Relaxed structures: TiWO5

Biaxial strain was applied to TiWO5 in the (100) plane. Positive strain is tensile. Indices refer to the conventional cell of the ordered crystal (Cc). The atoms and the rest of the lattice relaxed, so that the only stress is the imposed one.

TiWO5 (Cc), +0.8% biaxial strain in the (100) plane, relaxed in PBE (VASP):
{"group": "Cc", "cell": {"a": 12.553, "b": 4.931, "c": 5.563, "beta": 103.92}, "sites": [["O", "4a", 0.1139, 0.4488, 0.9814], ["O", "4a", 0.2124, 0.0737, 0.6322], ["O", "4a", 0.302, 0.4359, 0.3749], ["O", "4a", 0.3923, 0.0586, 0.0203], ["O", "4a", 0.4928, 0.3731, 0.739], ["Ti", "4a", 0.135, 0.2641, 0.2586], ["W", "4a", 0.3514, 0.2519, 0.7436]]}

TiWO5 (Cc), +1.6% biaxial strain in the (100) plane, relaxed in PBE (VASP):
{"group": "Cc", "cell": {"a": 12.508, "b": 4.97, "c": 5.607, "beta": 103.96}, "sites": [["O", "4a", 0.1143, 0.4502, 0.9829], ["O", "4a", 0.2122, 0.073, 0.6317], ["O", "4a", 0.3024, 0.4385, 0.3755], ["O", "4a", 0.3918, 0.0579, 0.0186], ["O", "4a", 0.493, 0.369, 0.7387], ["Ti", "4a", 0.1353, 0.2667, 0.2573], ["W", "4a", 0.3509, 0.2508, 0.7453]]}

TiWO5 (Cc), +2.4% biaxial strain in the (100) plane, relaxed in PBE (VASP):
{"group": "Cc", "cell": {"a": 12.462, "b": 5.01, "c": 5.651, "beta": 104.0}, "sites": [["O", "4a", 0.1148, 0.4513, 0.984], ["O", "4a", 0.212, 0.0722, 0.6317], ["O", "4a", 0.3027, 0.4409, 0.3757], ["O", "4a", 0.3913, 0.0578, 0.0176], ["O", "4a", 0.4931, 0.3649, 0.7382], ["Ti", "4a", 0.1357, 0.2692, 0.2556], ["W", "4a", 0.3504, 0.2496, 0.7471]]}

TiWO5 (Cc), +2.4% biaxial strain in the (100) plane, other dimensions held, relaxed in PBE (VASP):
{"group": "Cc", "cell": {"a": 12.615, "b": 5.01, "c": 5.651, "beta": 104.21}, "sites": [["O", "4a", 0.1123, 0.4357, 0.9846], ["O", "4a", 0.2134, 0.0957, 0.6048], ["O", "4a", 0.3043, 0.4476, 0.3732], ["O", "4a", 0.3906, 0.0484, 0.0038], ["O", "4a", 0.4946, 0.3698, 0.7427], ["Ti", "4a", 0.1323, 0.2899, 0.3017], ["W", "4a", 0.3525, 0.2516, 0.7392]]}
